Relaxed structures: HfTiZr2O8

In HfTiZr2O8, every Zr atom was replaced by Ge, Nb or Sn. Each began in the structure of HfTiZr2O8, and the atoms and the lattice relaxed within its symmetry.

HfTiGe2O8 (I-42m), unstable to distortion according to a learned potential, relaxed in PBEsol (GPAW):
{"group": "I-42m", "cell": {"a": 4.757, "c": 10.695}, "sites": [["Ge", "4d", 0, 0.5, 0.25], ["Hf", "2b", 0, 0, 0.5], ["O", "8i", 0.2228, 0.2228, 0.3285], ["O", "8i", 0.2332, 0.2332, 0.0866], ["Ti", "2a", 0, 0, 0]]}

HfTiGe2O8 (I-42m), held on the lattice of HfTiZr2O8, relaxed in PBEsol (GPAW):
{"group": "I-42m", "cell": {"a": 5.01, "c": 10.352}, "sites": [["Ge", "4d", 0, 0.5, 0.25], ["Hf", "2b", 0, 0, 0.5], ["O", "8i", 0.2218, 0.2218, 0.3294], ["O", "8i", 0.2333, 0.2333, 0.0834], ["Ti", "2a", 0, 0, 0]]}
